Trigonal Al5As4Sb from first principles

This crystal was derived from Ga5As4Sb (R3m; itself made from GaAs by substitution) by replacing Ga by Al.

Method
We optimised the atoms and lattice with plane-wave PBE in VASP, keeping the symmetry. We then ran r2SCAN+rVV10 (VASP) on the result. For comparison we relaxed it with the machine-learned potential MACE-MPA-0+D3(BJ).

Computing times, on virtual CPUs of a shared server
Method | k-points | One run
PBE (VASP) | 7×7×7 | 2.8 min on 1 CPU
r2SCAN+rVV10 (VASP) | 7×7×7 | 9 min on 2 CPUs
MACE-MPA-0+D3(BJ) | n/a | under 1 s on 1 CPU
One run is the wall time to compute the 10-atom cell from scratch, at fixed geometry with those k-points, plus any analysis of its bands, orbitals and charges, which differs between methods.

Properties
Property | Method and value
Band gap (eV) | PBE gives 0.64, r2SCAN+rVV10 gives 0.92
Formation energy (eV/atom) | PBE gives −0.398, MACE-MPA-0+D3(BJ) gives −0.339
Volume per atom (Å³) | PBE gives 24.82, MACE-MPA-0+D3(BJ) gives 23.75
Bulk modulus (GPa) | MACE-MPA-0+D3(BJ) gives 83

In PBE the gap is direct; the valence edge is mainly Sb p; the conduction edge is mainly As s and Al s.

Stability
At 0 K, MACE-MPA-0+D3(BJ) finds no imaginary vibration in a supercell of 40 atoms.

Structure
{"space_group": "R3m (No. 160, hexagonal axes)", "abc_angstrom": [4.124, 4.124, 50.571], "angles": [90, 90, 120], "sites": [["Al", "3a", 0, 0, 0], ["Al", "3a", 0, 0, 0.3983], ["Al", "3a", 0, 0, 0.7965], ["Al", "3a", 0, 0, 0.2037], ["Al", "3a", 0, 0, 0.6018], ["As", "3a", 0, 0, 0.0492], ["As", "3a", 0, 0, 0.4474], ["As", "3a", 0, 0, 0.2527], ["As", "3a", 0, 0, 0.6509], ["Sb", "3a", 0, 0, 0.8495]]}